Computed properties of Mg6SnZnSe8 (C2/m)

Mg6SnZnSe8 was modelled from Mg6SnZnO8 (C2/m; itself made from Mg3ZnO4 by substitution) by replacing O by Se.

How was it computed?
The geometry is from r2SCAN (VASP, 520 eV cutoff) under symmetry constraints. Single-point runs followed with the hybrid HSE06@PBE (GPAW). Values from PBE (VASP) follow a separate relaxation.

Computing times, on virtual CPUs of a shared server
Method | k-points | One run
r2SCAN (VASP) | 4×4×4 | not given
r2SCAN (GPAW) | 4×4×4 | 32 min on 8 CPUs
PBE (VASP) | 4×4×4 | not given
SCAN (VASP) | 4×4×4 | not given
HSE06@PBE (GPAW) | 2×2×3 | 5.7 min on 6 CPUs
One run is the wall time to compute the 16-atom cell from scratch, at fixed geometry with those k-points, plus any analysis of its bands, orbitals and charges, which differs between methods.

The HSE06@PBE k-mesh misses a band edge, which was reached by a step of 0.48 eV along the r2SCAN bands. In r2SCAN, the conduction edge lies off the points of symmetry and was only roughly located, which at times puts the electron mass 10% or more off. In r2SCAN, the valence edge lies off the points of symmetry and was only roughly located, which at times puts the hole mass 10% or more off.

What does the calculation predict?
Property | r2SCAN | HSE06@PBE | PBE
Band gap (eV) | 0.56 | 0.78 | 0.28
Formation energy (eV/atom) | −1.172 | n/a | −1.001
Volume per atom (Å³) | 21.17 | n/a | 21.64
Harmonic-mean electron mass (m_e) | 0.297 | n/a | n/a
Harmonic-mean hole mass (m_e) | 0.57 | n/a | n/a

In r2SCAN the gap is indirect; the valence edge is mainly Se p and Sn s.

What is known of its stability?
At 0 K, the machine-learned potential SevenNet-l3i5+D3(BJ) finds no imaginary vibration in a supercell of 32 atoms.

Where are the atoms?
data_Mg6SnZnSe8
_symmetry_space_group_name_H-M 'C2/m'
_symmetry_Int_Tables_number 12
_cell_length_a 13.553
_cell_length_b 7.82
_cell_length_c 6.78
_cell_angle_alpha 90
_cell_angle_beta 109.5
_cell_angle_gamma 90
loop_
_atom_site_label
_atom_site_fract_x
_atom_site_fract_y
_atom_site_fract_z
Se1 0.123 0 0.7581
Se2 0.1284 0.2354 0.2586
Se3 0.3703 0 0.2635
Mg1 0.2519 0 0.5147
Mg2 0 0.2478 0.5
Mg3 0.25 0.25 0
Zn1 0 0 0
Sn1 0 0.5 0

Mg has 6 Se at 2.70 to 2.78 Å; Zn has 6 Se at 2.70 to 2.73 Å; Sn has 6 Se at 2.89 Å.